Relaxed structures: ZrNi2Si2

In ZrNi2Si2, one Ni atom in 10 was replaced by Mn, Ga or Ag. All runs used one cell of 25 atoms, in which the atoms and the lattice relaxed.

Mn substituting for Ni in ZrNi2Si2 (I4/mmm), 1 in 10, relaxed in r2SCAN:
{"group": "I-4", "cell": {"a": 8.386, "c": 9.664}, "sites": [["Mn", "2d", 0, 0.5, 0.75], ["Ni", "2c", 0, 0.5, 0.25], ["Ni", "8g", 0.0973, 0.1986, 0.2494], ["Ni", "8g", 0.1017, 0.1992, 0.7496], ["Si", "4e", 0, 0, 0.3807], ["Si", "8g", 0.0997, 0.7012, 0.8788], ["Si", "8g", 0.1009, 0.6988, 0.1208], ["Zr", "2a", 0, 0, 0], ["Zr", "8g", 0.0986, 0.6975, 0.5039]]}

Mn substituting for Ni in ZrNi2Si2 (I4/mmm), 1 in 10, relaxed in PBEsol:
{"group": "I-4", "cell": {"a": 8.338, "c": 9.662}, "sites": [["Mn", "2d", 0, 0.5, 0.75], ["Ni", "2c", 0, 0.5, 0.25], ["Ni", "8g", 0.0974, 0.1985, 0.2493], ["Ni", "8g", 0.1015, 0.1998, 0.7496], ["Si", "4e", 0, 0, 0.3811], ["Si", "8g", 0.0997, 0.7012, 0.8797], ["Si", "8g", 0.101, 0.6989, 0.1204], ["Zr", "2a", 0, 0, 0], ["Zr", "8g", 0.0987, 0.6976, 0.5036]]}

Mn substituting for Ni in ZrNi2Si2 (I4/mmm), 1 in 10, relaxed in HSE06:
{"group": "I-4", "cell": {"a": 8.388, "c": 9.604}, "sites": [["Mn", "2d", 0, 0.5, 0.75], ["Ni", "2c", 0, 0.5, 0.25], ["Ni", "8g", 0.0971, 0.1979, 0.2494], ["Ni", "8g", 0.1022, 0.1991, 0.7494], ["Si", "4e", 0, 0, 0.3802], ["Si", "8g", 0.0994, 0.7011, 0.8782], ["Si", "8g", 0.1009, 0.6986, 0.1218], ["Zr", "2a", 0, 0, 0], ["Zr", "8g", 0.0984, 0.6969, 0.5039]]}

Ga substituting for Ni in ZrNi2Si2 (I4/mmm), 1 in 10, relaxed in r2SCAN:
{"group": "I-4", "cell": {"a": 8.371, "c": 9.804}, "sites": [["Ga", "2d", 0, 0.5, 0.75], ["Ni", "2c", 0, 0.5, 0.25], ["Ni", "8g", 0.0972, 0.2061, 0.7479], ["Ni", "8g", 0.0994, 0.1984, 0.2518], ["Si", "4e", 0, 0, 0.3805], ["Si", "8g", 0.1012, 0.7018, 0.1255], ["Si", "8g", 0.1056, 0.7122, 0.889], ["Zr", "2a", 0, 0, 0], ["Zr", "8g", 0.0978, 0.6983, 0.4975]]}

Ga substituting for Ni in ZrNi2Si2 (I4/mmm), 1 in 10, relaxed in PBEsol:
{"group": "I-4", "cell": {"a": 8.324, "c": 9.801}, "sites": [["Ga", "2d", 0, 0.5, 0.75], ["Ni", "2c", 0, 0.5, 0.25], ["Ni", "8g", 0.0973, 0.206, 0.7478], ["Ni", "8g", 0.0995, 0.1983, 0.2521], ["Si", "4e", 0, 0, 0.381], ["Si", "8g", 0.101, 0.7019, 0.1251], ["Si", "8g", 0.1057, 0.7125, 0.8896], ["Zr", "2a", 0, 0, 0], ["Zr", "8g", 0.0979, 0.6982, 0.4978]]}

Ga substituting for Ni in ZrNi2Si2 (I4/mmm), 1 in 10, relaxed in HSE06:
{"group": "I-4", "cell": {"a": 8.383, "c": 9.738}, "sites": [["Ga", "2d", 0, 0.5, 0.75], ["Ni", "2c", 0, 0.5, 0.25], ["Ni", "8g", 0.0964, 0.2079, 0.7479], ["Ni", "8g", 0.0987, 0.1984, 0.2517], ["Si", "4e", 0, 0, 0.3795], ["Si", "8g", 0.1016, 0.702, 0.1271], ["Si", "8g", 0.1062, 0.7133, 0.8892], ["Zr", "2a", 0, 0, 0], ["Zr", "8g", 0.0977, 0.6986, 0.4969]]}

Ag substituting for Ni in ZrNi2Si2 (I4/mmm), 1 in 10, relaxed in r2SCAN:
{"group": "I-4", "cell": {"a": 8.433, "c": 9.764}, "sites": [["Ag", "2d", 0, 0.5, 0.75], ["Ni", "2c", 0, 0.5, 0.25], ["Ni", "8g", 0.0985, 0.2002, 0.2526], ["Ni", "8g", 0.1005, 0.1985, 0.7483], ["Si", "4e", 0, 0, 0.3803], ["Si", "8g", 0.1004, 0.7009, 0.1233], ["Si", "8g", 0.1057, 0.713, 0.8863], ["Zr", "2a", 0, 0, 0], ["Zr", "8g", 0.0989, 0.7003, 0.4961]]}

Ag substituting for Ni in ZrNi2Si2 (I4/mmm), 1 in 10, relaxed in PBEsol:
{"group": "I-4", "cell": {"a": 8.386, "c": 9.752}, "sites": [["Ag", "2d", 0, 0.5, 0.75], ["Ni", "2c", 0, 0.5, 0.25], ["Ni", "8g", 0.0984, 0.2003, 0.2528], ["Ni", "8g", 0.1005, 0.1985, 0.7484], ["Si", "4e", 0, 0, 0.3808], ["Si", "8g", 0.1001, 0.7008, 0.1226], ["Si", "8g", 0.1057, 0.713, 0.8863], ["Zr", "2a", 0, 0, 0], ["Zr", "8g", 0.099, 0.7002, 0.4965]]}

Ag substituting for Ni in ZrNi2Si2 (I4/mmm), 1 in 10, relaxed in HSE06:
{"group": "I-4", "cell": {"a": 8.45, "c": 9.683}, "sites": [["Ag", "2d", 0, 0.5, 0.75], ["Ni", "2c", 0, 0.5, 0.25], ["Ni", "8g", 0.0982, 0.2002, 0.2526], ["Ni", "8g", 0.1001, 0.1995, 0.748], ["Si", "4e", 0, 0, 0.3792], ["Si", "8g", 0.1006, 0.7011, 0.1249], ["Si", "8g", 0.1061, 0.7138, 0.886], ["Zr", "2a", 0, 0, 0], ["Zr", "8g", 0.0989, 0.7004, 0.4958]]}
